Relaxed structures: LiTiO2

Films of LiTiO2 with (100) faces were cut to different thicknesses. Each has the bulk's composition, and bare surfaces. The in-plane lattice was held at the bulk's, and all atoms relaxed.

LiTiO2 (I41/amd), relaxed in PBE:
{"group": "I4_1/amd", "origin": 2, "cell": {"a": 4.068, "c": 8.5}, "sites": [["Li", "4b", 0, 0.25, 0.375], ["O", "8e", 0, 0.25, 0.1237], ["Ti", "4a", 0, 0.25, 0.875]]}

The (100) surface of LiTiO2 (I41/amd), 4.1 Å film, relaxed in PBE:
16
Lattice="4.0682 0 0 0 8.5002 0 0 0 15.034" pbc="T T F"
Li 2.034 0.042 6.3
O 2.034 2.167 6.32
O 0 4.209 6.32
Li 0 6.334 6.3
O 0 0.101 6.507
O 2.034 6.274 6.507
Ti 0 2.21 6.663
Ti 2.034 4.165 6.663
Ti 2.034 6.461 8.371
Ti 0 8.415 8.371
O 0 2.024 8.527
O 2.034 4.351 8.527
Li 2.034 2.084 8.734
Li 0 4.292 8.734
O 0 6.417 8.714
O 2.034 8.459 8.714

The (100) surface of LiTiO2 (I41/amd), 6.1 Å film, relaxed in PBE:
24
Lattice="4.0682 0 0 0 8.5002 0 0 0 17.0681" pbc="T T F"
O 0 0.071 6.416
O 2.034 2.232 6.43
O 0 4.143 6.43
O 2.034 6.304 6.416
Li 0 6.565 6.401
Li 2.034 8.311 6.401
Ti 0 1.974 6.624
Ti 2.034 4.401 6.624
O 2.034 0.008 8.534
Ti 0 0.053 8.534
Li 2.034 2.118 8.534
O 0 2.165 8.534
O 2.034 4.21 8.534
Li 0 4.257 8.534
Ti 2.034 6.322 8.534
O 0 6.367 8.534
Ti 0 1.974 10.444
Ti 2.034 4.401 10.444
O 2.034 2.232 10.638
O 0 4.143 10.638
O 0 0.071 10.652
O 2.034 6.304 10.652
Li 0 6.565 10.668
Li 2.034 8.311 10.668

The (100) surface of LiTiO2 (I41/amd), 8.1 Å film, relaxed in PBE:
32
Lattice="4.0682 0 0 0 8.5002 0 0 0 19.1021" pbc="T T F"
O 2.034 2.251 6.365
O 0 4.124 6.365
Li 0 6.54 6.415
Li 2.034 8.336 6.415
O 0 0.107 6.455
O 2.034 6.268 6.455
Ti 0 2.037 6.623
Ti 2.034 4.338 6.623
Ti 0 0.026 8.536
O 2.034 0.005 8.514
O 0 2.157 8.512
O 2.034 4.218 8.512
Ti 2.034 6.349 8.536
O 0 6.37 8.514
Li 2.034 2.112 8.568
Li 0 4.263 8.568
Li 2.034 0.013 10.534
Li 0 6.362 10.534
Ti 0 2.099 10.566
O 2.034 2.12 10.589
O 0 4.255 10.589
Ti 2.034 4.276 10.566
O 2.034 6.407 10.59
O 0 8.468 10.59
Ti 0 0.088 12.479
Ti 2.034 6.288 12.479
O 0 2.018 12.647
O 2.034 4.357 12.647
Li 2.034 2.29 12.688
Li 0 4.086 12.688
O 0 6.501 12.738
O 2.034 8.374 12.738

The (100) surface of LiTiO2 (I41/amd), 10.2 Å film, relaxed in PBE:
40
Lattice="4.0682 0 0 0 8.5002 0 0 0 21.1362" pbc="T T F"
O 2.034 2.245 6.339
O 0 4.13 6.339
Li 0 6.522 6.411
Li 2.034 8.353 6.411
O 0 0.119 6.471
O 2.034 6.256 6.471
Ti 0 2.067 6.617
Ti 2.034 4.308 6.617
O 2.034 0.005 8.507
O 0 2.127 8.51
O 2.034 4.249 8.51
O 0 6.37 8.507
Ti 2.034 6.385 8.548
Ti 0 8.49 8.548
Li 2.034 2.083 8.574
Li 0 4.292 8.574
Ti 0 2.094 10.568
O 2.034 2.127 10.568
O 0 4.248 10.568
Ti 2.034 4.281 10.568
Li 0 6.394 10.568
O 2.034 6.417 10.568
O 0 8.458 10.568
Li 2.034 8.482 10.568
O 2.034 0.005 12.63
O 0 2.127 12.626
Li 2.034 2.083 12.562
O 2.034 4.249 12.626
Li 0 4.292 12.562
O 0 6.37 12.63
Ti 2.034 6.385 12.588
Ti 0 8.49 12.588
Ti 0 2.067 14.52
Ti 2.034 4.308 14.52
O 0 0.119 14.666
O 2.034 6.256 14.666
Li 0 6.522 14.725
Li 2.034 8.353 14.725
O 2.034 2.245 14.797
O 0 4.13 14.797
